Trigonal LaCoH6 from first principles

LaCoH6 was built from LaRhH6 (R-3m) by replacing Rh by Cr, then replacing Cr by Co.

How was it computed?
Our DFT code relaxed the cell in PBEsol, with our DFT code's soft PAW datasets, plane waves to 420 eV, Gaussian smearing of 0.02 eV. That geometry also served for the hybrid HSE06 (VASP).

Computing times, on virtual CPUs of a shared AMD EPYC server
Method | k-points | One run
PBEsol (our DFT code) | 7×7×7 | 26 s on 1 CPU
r2SCAN (our DFT code) | 7×7×7 | 18 s on 1 CPU
TM (VASP) | 7×7×7 | not given
HSE06 (VASP) | 4×4×4 | not given
r2SCANh (our DFT code) | 4×4×4 | 59 s on 2 CPUs
PBEsol+DMFT (w2dynamics) | 14×14×14 | not given
One run is the wall time to compute the 16-atom cell from scratch, at fixed geometry with those k-points, plus any analysis of its bands, orbitals and charges, which differs between methods. Semilocal runs correct the energies, forces and stresses of r2SCANh (our DFT code) for a coarse k-mesh, and a single run's time leaves them out. DMFT's k-points and times are for primitive cells, which can have fewer atoms, and one run covers its bands and all the iterations of its loop.

The properties listed below are for a state with no moment on Co.

What does the calculation predict?
Band gap (eV): PBEsol gives 1.56, HSE06 gives 3.11
Formation energy (eV/atom): PBEsol gives −0.477
Volume per atom (Å³): PBEsol gives 8.03
Bulk modulus (GPa): PBEsol gives 77

In PBEsol the valence edge is mainly Co d; the conduction edge is mainly Co d and La d. BLYP in the program VASP disagrees on the volume per atom, giving 8.95 Å³. The Bethe-Salpeter method HSE06+BSE in the program VASP has no result, as it failed a test of convergence. Dynamical mean-field theory (PBEsol+DMFT in w2dynamics; U = 7.3 eV and J = 0.88 eV on Co d; no 4f states) describes the paramagnet at 600 K. Such results depend on U and J, and a gap is typically 0.6 eV off. The paramagnet is an insulator, whose states are 82% Co d just below the gap and 45% just above. It has a gap of about 1.3 eV and no large unscreened d moment.

What is known of its stability?
At 0 K, PBEsol finds no imaginary vibration at the zone centre, though BLYP in the program VASP finds it unstable, with imaginary vibration at the zone centre (down to 79i cm⁻¹).

Where are the atoms?
The crystal is trigonal (R-3m). Its 16-atom cell in extended XYZ format, in Å:
16
Lattice="2.2469 -3.8918 0 -4.4938 0 0 -2.2469 1.2973 -7.3482" pbc="T T T"
H -1.119 -1.948 -1.029
H 1.119 -3.241 -2.645
H -2.247 0.005 -1.029
H 0 -1.302 -2.645
H -3.374 -1.948 -1.029
H -1.119 -3.241 -2.645
H -5.613 0.646 -4.704
H -3.374 -0.646 -6.319
H -4.494 -1.293 -4.704
H -2.247 -2.599 -6.319
H -3.374 0.646 -4.704
H -1.119 -0.646 -6.319
Co 0 -2.595 -1.837
Co -4.494 0 -5.511
La 0 0 0
La -2.247 -1.297 -3.674